Relaxed structures: Ag3In

In Ag3In, one In atom in 8 was replaced by Li or Ti. All runs used one cell of 32 atoms, in which the atoms and the lattice relaxed.

Ag3In (Pm-3m), relaxed in r2SCAN+rVV10+SOC:
{"group": "Pm-3m", "cell": {"a": 4.155}, "sites": [["Ag", "3c", 0, 0.5, 0.5], ["In", "1a", 0, 0, 0]]}

Li substituting for In in Ag3In (Pm-3m), 1 in 8, relaxed in r2SCAN:
{"group": "Pm-3m", "cell": {"a": 8.341}, "sites": [["Ag", "12i", 0, 0.247, 0.247], ["Ag", "12j", 0.2497, 0.2497, 0.5], ["In", "1b", 0.5, 0.5, 0.5], ["In", "3c", 0, 0.5, 0.5], ["In", "3d", 0, 0, 0.5], ["Li", "1a", 0, 0, 0]]}

Li substituting for In in Ag3In (Pm-3m), 1 in 8, relaxed in PBEsol:
{"group": "Pm-3m", "cell": {"a": 8.249}, "sites": [["Ag", "12i", 0, 0.2471, 0.2471], ["Ag", "12j", 0.2496, 0.2496, 0.5], ["In", "1b", 0.5, 0.5, 0.5], ["In", "3c", 0, 0.5, 0.5], ["In", "3d", 0, 0, 0.5], ["Li", "1a", 0, 0, 0]]}

Li substituting for In in Ag3In (Pm-3m), 1 in 8, relaxed in r2SCAN+rVV10+SOC:
{"group": "Pm-3m", "cell": {"a": 8.282}, "sites": [["Ag", "12i", 0, 0.247, 0.247], ["Ag", "12j", 0.2497, 0.2497, 0.5], ["In", "1b", 0.5, 0.5, 0.5], ["In", "3c", 0, 0.5, 0.5], ["In", "3d", 0, 0, 0.5], ["Li", "1a", 0, 0, 0]]}

Li substituting for In in Ag3In (Pm-3m), 1 in 8, relaxed in HSE06:
{"group": "Pm-3m", "cell": {"a": 8.396}, "sites": [["Ag", "12i", 0, 0.2476, 0.2476], ["Ag", "12j", 0.2498, 0.2498, 0.5], ["In", "1b", 0.5, 0.5, 0.5], ["In", "3c", 0, 0.5, 0.5], ["In", "3d", 0, 0, 0.5], ["Li", "1a", 0, 0, 0]]}

Li substituting for In in Ag3In (Pm-3m), 1 in 8, relaxed in HISS:
{"group": "Pm-3m", "cell": {"a": 8.386}, "sites": [["Ag", "12i", 0, 0.2481, 0.2481], ["Ag", "12j", 0.2499, 0.2499, 0.5], ["In", "1b", 0.5, 0.5, 0.5], ["In", "3c", 0, 0.5, 0.5], ["In", "3d", 0, 0, 0.5], ["Li", "1a", 0, 0, 0]]}

Ti substituting for In in Ag3In (Pm-3m), 1 in 8, relaxed in r2SCAN:
{"group": "Pm-3m", "cell": {"a": 8.345}, "sites": [["Ag", "12i", 0, 0.247, 0.247], ["Ag", "12j", 0.2494, 0.2494, 0.5], ["In", "1b", 0.5, 0.5, 0.5], ["In", "3c", 0, 0.5, 0.5], ["In", "3d", 0, 0, 0.5], ["Ti", "1a", 0, 0, 0]]}

Ti substituting for In in Ag3In (Pm-3m), 1 in 8, relaxed in PBEsol:
{"group": "Pm-3m", "cell": {"a": 8.252}, "sites": [["Ag", "12i", 0, 0.2471, 0.2471], ["Ag", "12j", 0.2495, 0.2495, 0.5], ["In", "1b", 0.5, 0.5, 0.5], ["In", "3c", 0, 0.5, 0.5], ["In", "3d", 0, 0, 0.5], ["Ti", "1a", 0, 0, 0]]}

Ti substituting for In in Ag3In (Pm-3m), 1 in 8, relaxed in r2SCAN+rVV10+SOC:
{"group": "Pm-3m", "cell": {"a": 8.285}, "sites": [["Ag", "12i", 0, 0.2472, 0.2472], ["Ag", "12j", 0.2494, 0.2494, 0.5], ["In", "1b", 0.5, 0.5, 0.5], ["In", "3c", 0, 0.5, 0.5], ["In", "3d", 0, 0, 0.5], ["Ti", "1a", 0, 0, 0]]}

Ti substituting for In in Ag3In (Pm-3m), 1 in 8, relaxed in HSE06:
{"group": "Pm-3m", "cell": {"a": 8.393}, "sites": [["Ag", "12i", 0, 0.247, 0.247], ["Ag", "12j", 0.2494, 0.2494, 0.5], ["In", "1b", 0.5, 0.5, 0.5], ["In", "3c", 0, 0.5, 0.5], ["In", "3d", 0, 0, 0.5], ["Ti", "1a", 0, 0, 0]]}

Ti substituting for In in Ag3In (Pm-3m), 1 in 8, relaxed in HISS:
{"group": "Pm-3m", "cell": {"a": 8.381}, "sites": [["Ag", "12i", 0, 0.2474, 0.2474], ["Ag", "12j", 0.2495, 0.2495, 0.5], ["In", "1b", 0.5, 0.5, 0.5], ["In", "3c", 0, 0.5, 0.5], ["In", "3d", 0, 0, 0.5], ["Ti", "1a", 0, 0, 0]]}
